Hexagonal PtCoSi from first principles

This crystal was built from PtNiSi (P63/mmc; itself made from Ni2Ge by substitution) by replacing Ni by Co.

We optimised the atoms and lattice with plane-wave PBE in Quantum ESPRESSO, keeping the symmetry. For comparison we relaxed it with the machine-learned potential SevenNet-l3i5 and optB88-vdW (VASP).

Computing times, on virtual CPUs of a shared server
Method | k-points | One run
PBE (Quantum ESPRESSO) | 10×10×6 | 1.9 min on 2 CPUs
optB88-vdW (VASP) | 10×10×6 | not given
SevenNet-l3i5 | n/a | under 1 s on 1 CPU
One run is the wall time to compute the 6-atom cell from scratch, at fixed geometry with those k-points, plus any analysis of its bands, orbitals and charges, which differs between methods.

A machine-learned potential finds that this structure, once disturbed, distorts and gains at least 128 meV per atom. The density of states is a broadened average over interpolated bands, and can be 20% or more from the value at the Fermi level itself. The properties listed below are for a state with no moment on Co.

Property | Method and value
Formation energy (eV/atom) | PBE gives −0.386, SevenNet-l3i5 gives −0.467, optB88-vdW gives −0.339
Volume per atom (Å³) | PBE gives 12.61, SevenNet-l3i5 gives 12.64, optB88-vdW gives 12.78
Bulk modulus (GPa) | SevenNet-l3i5 gives 273
Density of states at E_F (states/eV per atom) | PBE gives 0.56, optB88-vdW gives 0.55

It has no band gap in PBE, and the states at the Fermi level are mainly Co d and Pt d.

At 0 K, SevenNet-l3i5 finds it unstable, with imaginary vibration at the zone centre (down to 123i cm⁻¹).

data_PtCoSi
_symmetry_space_group_name_H-M 'P63/mmc'
_symmetry_Int_Tables_number 194
_cell_length_a 3.986
_cell_length_b 3.986
_cell_length_c 5.499
_cell_angle_alpha 90
_cell_angle_beta 90
_cell_angle_gamma 120
loop_
_atom_site_label
_atom_site_fract_x
_atom_site_fract_y
_atom_site_fract_z
Si1 0.3333 0.6667 0.25
Co1 0.6667 0.3333 0.25
Pt1 0 0 0